Tetragonal MgHgZn2S4 from first principles

This crystal was built from MgHgZn2Se4 (I-42m) by replacing Se by S.

The geometry is from r2SCAN (500 eV cutoff) under symmetry constraints. Single-point runs followed with the hybrid HSE06. Values from PBEsol follow a separate relaxation.

Computing times, on virtual CPUs of a shared AMD EPYC server
Method | k-points | One run
r2SCAN | 6×6×6 | 51 s on 1 CPU
PBEsol | 6×6×6 | 35 s on 1 CPU
HSE06 | 4×4×4 | 64 s on 2 CPUs
One run is the wall time to compute the 8-atom cell from scratch, at fixed geometry with those k-points, plus any analysis of its bands, orbitals and charges, which differs between methods.

Spin-orbit coupling is left out of the properties listed below, though the crystal holds Hg. The formation energy's elemental references include the S8 molecule. For the thermal conductivity, force constants were fitted to randomly displaced supercells, with k-meshes of their own, for the phonons' Boltzmann equation with three-phonon, four-phonon and isotope scattering. The crystal is perfect, ordered and at its 0 K volume, and conduction and scattering by electrons are left out. With r2SCAN or PBEsol, half of about 90 measured crystals came within a fifth and nine in ten within a factor of 2, not counting the softest and most anharmonic, for which no value is given. A random alloy can conduct several times less than an ordered one, and tens of times less if its masses differ widely. A learned potential lacks long-range dipole forces, and is typically 10 to 25% from DFT.

{"space_group": "I-42m (No. 121)", "abc_angstrom": [5.544, 5.544, 11.338], "angles": [90, 90, 90], "sites": [["Mg", "2a", 0, 0, 0], ["Zn", "4d", 0, 0.5, 0.25], ["S", "8i", 0.2594, 0.2594, 0.3642], ["Hg", "2b", 0, 0, 0.5]]}

Method | Band gap (eV) | Formation energy (eV/atom) | Volume per atom (Å³) | Mean lattice thermal conductivity at 300 K (W/(m K))
r2SCAN | 2.06 | −0.957 | 21.78 | 3.90
HSE06 | 2.68 | n/a | n/a | n/a
PBEsol | 1.54 | −0.806 | 21.40 | 4.21

In r2SCAN the gap is direct; the valence edge is mainly S p; the conduction edge is mainly S s, Hg s and Zn s.

At 0 K, r2SCAN finds no imaginary vibration at the zone centre.